Relaxed structures: Ge

Films of Ge with (0001) faces were cut to different thicknesses. Hydrogen caps every broken bond. The in-plane lattice was held at the bulk's, and all atoms relaxed.

The (0001) surface of Ge (P63/mmc), 6.7 Å film, hydrogen-capped, relaxed in PBE (GPAW):
6
Lattice="4.074 0 0 -2.037 3.5282 0 0 0 20.2737" pbc="T T F"
H 2.037 1.176 6.543
Ge 2.037 1.176 8.114
Ge 0 0 8.9
Ge 0 0 11.374
Ge 0 2.352 12.16
H 0 2.352 13.731

The (0001) surface of Ge (P63/mmc), 13.3 Å film, hydrogen-capped, relaxed in PBE (GPAW):
10
Lattice="4.074 0 0 -2.037 3.5282 0 0 0 26.9394" pbc="T T F"
H 2.037 1.176 6.541
Ge 2.037 1.176 8.113
Ge 0 0 8.9
Ge 0 0 11.381
Ge 0 2.352 12.215
Ge 0 2.352 14.725
Ge 0 0 15.558
Ge 0 0 18.039
Ge 2.037 1.176 18.826
H 2.037 1.176 20.398

The (0001) surface of Ge (P63/mmc), 20.0 Å film, hydrogen-capped, relaxed in PBE (GPAW):
14
Lattice="4.074 0 0 -2.037 3.5282 0 0 0 33.6052" pbc="T T F"
H 2.037 1.176 6.54
Ge 2.037 1.176 8.112
Ge 0 0 8.899
Ge 0 0 11.381
Ge 0 2.352 12.214
Ge 0 2.352 14.726
Ge 0 0 15.558
Ge 0 0 18.047
Ge 2.037 1.176 18.879
Ge 2.037 1.176 21.392
Ge 0 0 22.225
Ge 0 0 24.706
Ge 0 2.352 25.493
H 0 2.352 27.065
